Relaxed structures: La8Rh3Co

In La8Rh3Co, one La atom in 16 (next to 3 Rh) was replaced by Sr or Zr. All runs used one cell of 24 atoms, in which the atoms and the lattice relaxed.

La8Rh3Co (R-3m), relaxed in HSE06:
{"group": "R-3m", "cell": {"a": 8.395, "c": 19.037}, "sites": [["Co", "3a", 0, 0, 0], ["La", "6c", 0, 0, 0.2545], ["La", "18h", 0.0098, 0.5049, 0.7449], ["Rh", "9e", 0, 0.5, 0]]}

Sr substituting for La (next to 3 Rh) in La8Rh3Co (R-3m), 1 in 16, relaxed in r2SCAN:
{"group": "R3m", "cell": {"a": 8.435, "c": 37.357}, "sites": [["Co", "3a", 0, 0, 0.0016], ["Co", "3a", 0, 0, 0.4993], ["La", "3a", 0, 0, 0.1238], ["La", "3a", 0, 0, 0.3752], ["La", "3a", 0, 0, 0.6267], ["La", "9b", 0.0062, 0.5031, 0.6289], ["La", "9b", 0.0079, 0.5039, 0.1267], ["La", "9b", 0.1689, 0.3378, 0.2044], ["La", "9b", 0.1707, 0.3414, 0.7073], ["Rh", "9b", 0.1671, 0.3342, 0.3347], ["Rh", "9b", 0.1706, 0.3412, 0.8301], ["Sr", "3a", 0, 0, 0.877]]}

Sr substituting for La (next to 3 Rh) in La8Rh3Co (R-3m), 1 in 16, relaxed in PBEsol:
{"group": "R3m", "cell": {"a": 8.339, "c": 35.773}, "sites": [["Co", "3a", 0, 0, 0.5003], ["Co", "3a", 0, 0, 0.998], ["La", "3a", 0, 0, 0.3745], ["La", "3a", 0, 0, 0.6239], ["La", "3a", 0, 0, 0.8777], ["La", "9b", 0.0035, 0.5018, 0.1277], ["La", "9b", 0.0076, 0.5038, 0.6247], ["La", "9b", 0.17, 0.3399, 0.7053], ["La", "9b", 0.1712, 0.3423, 0.2078], ["Rh", "9b", 0.0013, 0.5006, 0.9986], ["Rh", "9b", 0.0085, 0.5043, 0.5035], ["Sr", "3a", 0, 0, 0.1229]]}

Sr substituting for La (next to 3 Rh) in La8Rh3Co (R-3m), 1 in 16, relaxed in HSE06:
{"group": "R3m", "cell": {"a": 8.396, "c": 38.468}, "sites": [["Co", "3a", 0, 0, 0.501], ["Co", "3a", 0, 0, 0.9991], ["La", "3a", 0, 0, 0.3723], ["La", "3a", 0, 0, 0.6259], ["La", "3a", 0, 0, 0.8746], ["La", "9b", 0.005, 0.5025, 0.1296], ["La", "9b", 0.0088, 0.5044, 0.6273], ["La", "9b", 0.1697, 0.3394, 0.704], ["La", "9b", 0.1705, 0.3411, 0.2058], ["Rh", "9b", 0.0003, 0.5002, 0.999], ["Rh", "9b", 0.0056, 0.5028, 0.5023], ["Sr", "3a", 0, 0, 0.123]]}

Zr substituting for La (next to 3 Rh) in La8Rh3Co (R-3m), 1 in 16, relaxed in r2SCAN:
{"group": "R3m", "cell": {"a": 8.456, "c": 35.277}, "sites": [["Co", "3a", 0, 0, 0.4976], ["Co", "3a", 0, 0, 0.9987], ["La", "3a", 0, 0, 0.3746], ["La", "3a", 0, 0, 0.6291], ["La", "3a", 0, 0, 0.8712], ["La", "9b", 0.0085, 0.5043, 0.6259], ["La", "9b", 0.0118, 0.5059, 0.1235], ["La", "9b", 0.1709, 0.3417, 0.2061], ["La", "9b", 0.1774, 0.3548, 0.7107], ["Rh", "9b", 0.0005, 0.5003, 0.0025], ["Rh", "9b", 0.1709, 0.3419, 0.8306], ["Zr", "3a", 0, 0, 0.1312]]}

Zr substituting for La (next to 3 Rh) in La8Rh3Co (R-3m), 1 in 16, relaxed in PBEsol:
{"group": "R3m", "cell": {"a": 8.391, "c": 33.235}, "sites": [["Co", "3a", 0, 0, 0.0002], ["Co", "3a", 0, 0, 0.5016], ["La", "3a", 0, 0, 0.1272], ["La", "3a", 0, 0, 0.3736], ["La", "3a", 0, 0, 0.6237], ["La", "9b", 0.0076, 0.5038, 0.1253], ["La", "9b", 0.0185, 0.5093, 0.6213], ["La", "9b", 0.1712, 0.3423, 0.7091], ["La", "9b", 0.1724, 0.3448, 0.2112], ["Rh", "9b", 0.0077, 0.5038, 0.5026], ["Rh", "9b", 0.1669, 0.3338, 0.3316], ["Zr", "3a", 0, 0, 0.8704]]}

Zr substituting for La (next to 3 Rh) in La8Rh3Co (R-3m), 1 in 16, relaxed in HSE06:
{"group": "R3m", "cell": {"a": 8.385, "c": 37.006}, "sites": [["Co", "3a", 0, 0, 0.5015], ["Co", "3a", 0, 0, 0.9996], ["La", "3a", 0, 0, 0.1306], ["La", "3a", 0, 0, 0.3704], ["La", "3a", 0, 0, 0.627], ["La", "9b", 0.0069, 0.5035, 0.1285], ["La", "9b", 0.0192, 0.5096, 0.6238], ["La", "9b", 0.1715, 0.343, 0.7057], ["La", "9b", 0.1734, 0.3469, 0.2085], ["Rh", "9b", 0.0004, 0.5002, 0.998], ["Rh", "9b", 0.0095, 0.5047, 0.5032], ["Zr", "3a", 0, 0, 0.868]]}
